Relaxed structures: In2PAs

One point defect at a time was put into In2PAs: In vacancy (next to 3 As and 1 P); P interstitial. The perfect cell has 28 atoms. Its lattice was held, and the atoms relaxed.

A neutral In vacancy (next to 3 As and 1 P) in In2PAs (R3m), 28-atom cell, spin-polarized, relaxed in PBEsol (VASP):
{"group": "R3", "cell": {"a": 11.193, "c": 20.742}, "sites": [["As", "3a", 0, 0, 0.6961], ["As", "9b", 0.0519, 0.812, 0.363], ["As", "9b", 0.1773, 0.4744, 0.7008], ["In", "3a", 0, 0, 0.5678], ["In", "9b", 0.0452, 0.8151, 0.2338], ["In", "9b", 0.0629, 0.8119, 0.7382], ["In", "9b", 0.1364, 0.4152, 0.0736], ["In", "9b", 0.1451, 0.4317, 0.5726], ["P", "3a", 0, 0, 0.1854], ["P", "9b", 0.0478, 0.8087, 0.8625], ["P", "9b", 0.1402, 0.4266, 0.1978]]}

A neutral P interstitial in In2PAs (R3m), 28-atom cell, spin-polarized, relaxed in PBEsol (VASP):
29
Lattice="4.2305 4.885 6.914 -6.3457 1.2212 6.914 2.1152 -6.1062 6.914" pbc="T T T"
As -0.066 0.02 2.594
P 0.863 -4.191 5.803
P -2.206 -1.251 6.043
P 2.077 -1.077 6.093
P -0.088 2.321 6.101
In -6.171 1.141 6.908
In -2.149 1.132 6.905
In 2.116 1.325 6.911
In -0.059 -2.191 6.98
As -2.194 1.191 9.529
As 2.03 1.209 9.543
As -0.075 -2.448 9.571
In 4.186 -0.056 10.239
In -2.201 -3.695 10.432
In 2.073 3.656 10.418
In 2.054 -3.654 10.478
In -4.321 0.004 10.475
In -0.087 -0.015 10.473
In -2.193 3.632 10.46
P 3.987 -1.165 12.689
P -2.042 -3.69 12.957
P -0.156 -0.039 13.001
P -2.082 3.627 12.995
In -2.274 -1.267 13.736
In -0.021 2.373 13.779
In 1.796 -1.369 13.869
As -2.181 -1.31 16.346
As -0.03 2.462 16.388
As 2.032 -1.257 16.462
